Relaxed structures: In3AlSe6

Biaxial strain was applied to In3AlSe6 in the (0001) plane. Positive strain is tensile. The atoms and the rest of the lattice relaxed, so that the only stress is the imposed one.

In3AlSe6 (R3), relaxed in r2SCAN+SOC:
{"group": "R3", "cell": {"a": 6.801, "c": 18.29}, "sites": [["Al", "3a", 0, 0, 0.1529], ["In", "3a", 0, 0, 0.3601], ["In", "3a", 0, 0, 0.6438], ["In", "3a", 0, 0, 0.8509], ["Se", "9b", 0.0017, 0.7107, 0.247], ["Se", "9b", 0.0099, 0.3694, 0.4171]]}

In3AlSe6 (R3), -1.5% biaxial strain in the (0001) plane, relaxed in r2SCAN:
{"group": "R3", "cell": {"a": 6.698, "c": 18.512}, "sites": [["Al", "3a", 0, 0, 0.1538], ["In", "3a", 0, 0, 0.359], ["In", "3a", 0, 0, 0.6452], ["In", "3a", 0, 0, 0.8499], ["Se", "9b", 0.0019, 0.7099, 0.2469], ["Se", "9b", 0.0086, 0.369, 0.4171]]}

In3AlSe6 (R3), -1.5% biaxial strain in the (0001) plane, relaxed in PBEsol:
{"group": "R3", "cell": {"a": 6.672, "c": 18.414}, "sites": [["Al", "3a", 0, 0, 0.1535], ["In", "3a", 0, 0, 0.3606], ["In", "3a", 0, 0, 0.6439], ["In", "3a", 0, 0, 0.8503], ["Se", "9b", 0.0007, 0.712, 0.2472], ["Se", "9b", 0.0099, 0.3719, 0.4168]]}

In3AlSe6 (R3), -1.5% biaxial strain in the (0001) plane, relaxed in r2SCAN+SOC:
{"group": "R3", "cell": {"a": 6.699, "c": 18.512}, "sites": [["Al", "3a", 0, 0, 0.1538], ["In", "3a", 0, 0, 0.359], ["In", "3a", 0, 0, 0.6452], ["In", "3a", 0, 0, 0.8499], ["Se", "9b", 0.0017, 0.7097, 0.2469], ["Se", "9b", 0.0086, 0.3689, 0.4171]]}

In3AlSe6 (R3), -0.75% biaxial strain in the (0001) plane, relaxed in r2SCAN:
{"group": "R3", "cell": {"a": 6.749, "c": 18.4}, "sites": [["Al", "3a", 0, 0, 0.1533], ["In", "3a", 0, 0, 0.3596], ["In", "3a", 0, 0, 0.6445], ["In", "3a", 0, 0, 0.8505], ["Se", "9b", 0.0019, 0.7104, 0.2469], ["Se", "9b", 0.0093, 0.3692, 0.4171]]}

In3AlSe6 (R3), -0.75% biaxial strain in the (0001) plane, relaxed in PBEsol:
{"group": "R3", "cell": {"a": 6.723, "c": 18.292}, "sites": [["Al", "3a", 0, 0, 0.8471], ["In", "3a", 0, 0, 0.149], ["In", "3a", 0, 0, 0.3567], ["In", "3a", 0, 0, 0.6389], ["Se", "9b", 0.0387, 0.3441, 0.9165], ["Se", "9b", 0.0459, 0.6676, 0.4195]]}

In3AlSe6 (R3), -0.75% biaxial strain in the (0001) plane, relaxed in r2SCAN+SOC:
{"group": "R3", "cell": {"a": 6.75, "c": 18.4}, "sites": [["Al", "3a", 0, 0, 0.8467], ["In", "3a", 0, 0, 0.1496], ["In", "3a", 0, 0, 0.3556], ["In", "3a", 0, 0, 0.6404], ["Se", "9b", 0.0359, 0.3426, 0.9162], ["Se", "9b", 0.0436, 0.6684, 0.4197]]}

In3AlSe6 (R3), +0.75% biaxial strain in the (0001) plane, relaxed in r2SCAN:
{"group": "R3", "cell": {"a": 6.851, "c": 18.183}, "sites": [["Al", "3a", 0, 0, 0.8475], ["In", "3a", 0, 0, 0.1486], ["In", "3a", 0, 0, 0.3567], ["In", "3a", 0, 0, 0.6395], ["Se", "9b", 0.0361, 0.3438, 0.9162], ["Se", "9b", 0.0445, 0.6686, 0.4197]]}

In3AlSe6 (R3), +0.75% biaxial strain in the (0001) plane, relaxed in PBEsol:
{"group": "R3", "cell": {"a": 6.825, "c": 18.053}, "sites": [["Al", "3a", 0, 0, 0.152], ["In", "3a", 0, 0, 0.3618], ["In", "3a", 0, 0, 0.6424], ["In", "3a", 0, 0, 0.852], ["Se", "9b", 0.0014, 0.7134, 0.2471], ["Se", "9b", 0.0119, 0.3718, 0.4169]]}

In3AlSe6 (R3), +0.75% biaxial strain in the (0001) plane, relaxed in r2SCAN+SOC:
{"group": "R3", "cell": {"a": 6.852, "c": 18.183}, "sites": [["Al", "3a", 0, 0, 0.8475], ["In", "3a", 0, 0, 0.1487], ["In", "3a", 0, 0, 0.3568], ["In", "3a", 0, 0, 0.6394], ["Se", "9b", 0.0361, 0.3438, 0.9162], ["Se", "9b", 0.0444, 0.6685, 0.4197]]}

In3AlSe6 (R3), +1.5% biaxial strain in the (0001) plane, relaxed in r2SCAN:
{"group": "R3", "cell": {"a": 6.902, "c": 18.077}, "sites": [["Al", "3a", 0, 0, 0.8478], ["In", "3a", 0, 0, 0.1482], ["In", "3a", 0, 0, 0.3572], ["In", "3a", 0, 0, 0.6391], ["Se", "9b", 0.0361, 0.3443, 0.9162], ["Se", "9b", 0.0448, 0.6687, 0.4197]]}

In3AlSe6 (R3), +1.5% biaxial strain in the (0001) plane, relaxed in PBEsol:
{"group": "R3", "cell": {"a": 6.875, "c": 17.936}, "sites": [["Al", "3a", 0, 0, 0.8484], ["In", "3a", 0, 0, 0.1475], ["In", "3a", 0, 0, 0.358], ["In", "3a", 0, 0, 0.638], ["Se", "9b", 0.0382, 0.3457, 0.9164], ["Se", "9b", 0.0469, 0.6683, 0.4196]]}

In3AlSe6 (R3), +1.5% biaxial strain in the (0001) plane, relaxed in r2SCAN+SOC:
{"group": "R3", "cell": {"a": 6.903, "c": 18.077}, "sites": [["Al", "3a", 0, 0, 0.1522], ["In", "3a", 0, 0, 0.3609], ["In", "3a", 0, 0, 0.6428], ["In", "3a", 0, 0, 0.8517], ["Se", "9b", 0.0019, 0.7114, 0.247], ["Se", "9b", 0.0109, 0.3694, 0.4171]]}

In3AlSe6 (R3), +1.5% biaxial strain in the (0001) plane, other dimensions held, relaxed in r2SCAN:
{"group": "R3", "cell": {"a": 6.902, "c": 18.289}, "sites": [["Al", "3a", 0, 0, 0.8475], ["In", "3a", 0, 0, 0.1489], ["In", "3a", 0, 0, 0.3568], ["In", "3a", 0, 0, 0.6398], ["Se", "9b", 0.036, 0.3443, 0.916], ["Se", "9b", 0.0446, 0.6683, 0.4197]]}

In3AlSe6 (R3), +1.5% biaxial strain in the (0001) plane, other dimensions held, relaxed in PBEsol:
{"group": "R3", "cell": {"a": 6.875, "c": 18.172}, "sites": [["Al", "3a", 0, 0, 0.8479], ["In", "3a", 0, 0, 0.1483], ["In", "3a", 0, 0, 0.3575], ["In", "3a", 0, 0, 0.6388], ["Se", "9b", 0.0382, 0.3458, 0.9162], ["Se", "9b", 0.0467, 0.6679, 0.4196]]}

In3AlSe6 (R3), +1.5% biaxial strain in the (0001) plane, other dimensions held, relaxed in r2SCAN+SOC:
{"group": "R3", "cell": {"a": 6.903, "c": 18.291}, "sites": [["Al", "3a", 0, 0, 0.1525], ["In", "3a", 0, 0, 0.3603], ["In", "3a", 0, 0, 0.6431], ["In", "3a", 0, 0, 0.8511], ["Se", "9b", 0.0016, 0.7112, 0.247], ["Se", "9b", 0.011, 0.3693, 0.4173]]}
